Relaxed structures: C6H11NO2

A uniaxial stress strained C6H11NO2 along [010]. Positive strain is tensile. The atoms and the rest of the lattice relaxed, so that the only stress is the imposed one.

C6H11NO2 (P-1), relaxed in r2SCAN+D3(BJ):
{"group": "P-1", "cell": {"a": 5.04, "b": 6.319, "c": 10.816, "alpha": 73.63, "beta": 78.45, "gamma": 66.61}, "sites": [["C", "2i", 0.0514, 0.5696, 0.2294], ["C", "2i", 0.1743, 0.3027, 0.2348], ["C", "2i", 0.2419, 0.2017, 0.3758], ["C", "2i", 0.2465, 0.6068, 0.3065], ["C", "2i", 0.3544, 0.3725, 0.4081], ["C", "2i", 0.4409, 0.2333, 0.1374], ["H", "2i", 0.0111, 0.2501, 0.2119], ["H", "2i", 0.0426, 0.1986, 0.4375], ["H", "2i", 0.0841, 0.0997, 0.8884], ["H", "2i", 0.0923, 0.3042, 0.9562], ["H", "2i", 0.1307, 0.7615, 0.3481], ["H", "2i", 0.1695, 0.3846, 0.7224], ["H", "2i", 0.2347, 0.7133, 0.0504], ["H", "2i", 0.2771, 0.3969, 0.5066], ["H", "2i", 0.3989, 0.0213, 0.3899], ["H", "2i", 0.4092, 0.6994, 0.5988], ["H", "2i", 0.4274, 0.6392, 0.2401], ["N", "2i", 0.0303, 0.7274, 0.0985], ["O", "2i", 0.3133, 0.8757, 0.8214], ["O", "2i", 0.3982, 0.2925, 0.0191]]}

C6H11NO2 (P-1), relaxed in r2SCAN+D3(BJ)-ATM:
{"group": "P-1", "cell": {"a": 5.058, "b": 6.336, "c": 10.846, "alpha": 96.99, "beta": 101.53, "gamma": 113.08}, "sites": [["C", "2i", 0.1479, 0.3947, 0.3058], ["C", "2i", 0.2728, 0.6277, 0.407], ["C", "2i", 0.3237, 0.7656, 0.1366], ["C", "2i", 0.3787, 0.4302, 0.2289], ["C", "2i", 0.4468, 0.2034, 0.6257], ["C", "2i", 0.4795, 0.3042, 0.7662], ["H", "2i", 0.0557, 0.2886, 0.0506], ["H", "2i", 0.0636, 0.6361, 0.7603], ["H", "2i", 0.1091, 0.7003, 0.4003], ["H", "2i", 0.1096, 0.2404, 0.3474], ["H", "2i", 0.187, 0.1015, 0.1118], ["H", "2i", 0.2457, 0.2014, 0.5643], ["H", "2i", 0.2652, 0.2527, 0.7892], ["H", "2i", 0.3259, 0.603, 0.5051], ["H", "2i", 0.3976, 0.3045, 0.044], ["H", "2i", 0.4247, 0.0238, 0.6118], ["H", "2i", 0.4469, 0.6161, 0.723], ["N", "2i", 0.2446, 0.2736, 0.0986], ["O", "2i", 0.1876, 0.8755, 0.1775], ["O", "2i", 0.3076, 0.7063, 0.0186]]}
